Relaxed structures: MnCo6Pt

The amount of Zn in MnCo6Pt was varied, by putting it in place of one Co atom (next to 8 Co and 4 Mn) in cells of 32, 16 and 8 atoms. In each cell the atoms and the lattice relaxed.

Zn substituting for Co (next to 8 Co and 4 Mn) in MnCo6Pt (P4/mmm), 4.17% Zn, spin-polarized, relaxed in PBEsol (VASP):
{"group": "I4/mmm", "cell": {"a": 7.107, "c": 14.157}, "sites": [["Co", "2a", 0, 0, 0], ["Co", "4c", 0, 0.5, 0], ["Co", "4d", 0, 0.5, 0.25], ["Co", "4e", 0, 0, 0.2522], ["Co", "16n", 0, 0.2488, 0.1221], ["Co", "16n", 0, 0.2567, 0.378], ["Mn", "8h", 0.2444, 0.2444, 0], ["Pt", "8f", 0.25, 0.25, 0.25], ["Zn", "2b", 0, 0, 0.5]]}

Zn substituting for Co (next to 8 Co and 4 Mn) in MnCo6Pt (P4/mmm), 8.33% Zn, spin-polarized, relaxed in PBEsol (VASP):
{"group": "I4/mmm", "cell": {"a": 5.05, "c": 14.212}, "sites": [["Co", "2b", 0, 0, 0.5], ["Co", "4e", 0, 0, 0.2511], ["Co", "16m", 0.2443, 0.2443, 0.3767], ["Mn", "4c", 0, 0.5, 0], ["Pt", "4d", 0, 0.5, 0.25], ["Zn", "2a", 0, 0, 0]]}

Zn substituting for Co (next to 8 Co and 4 Mn) in MnCo6Pt (P4/mmm), 16.7% Zn, spin-polarized, relaxed in PBEsol (VASP) (doubtful):
8
Lattice="3.6105 0 0 0 3.6105 0 0 0 7.0736" pbc="T T T"
Mn 0 0 0
Zn 1.805 1.805 0
Co 1.805 0 1.767
Co 0 1.805 1.767
Pt 0 0 3.537
Co 1.805 1.805 3.537
Co 1.805 0 5.306
Co 0 1.805 5.306
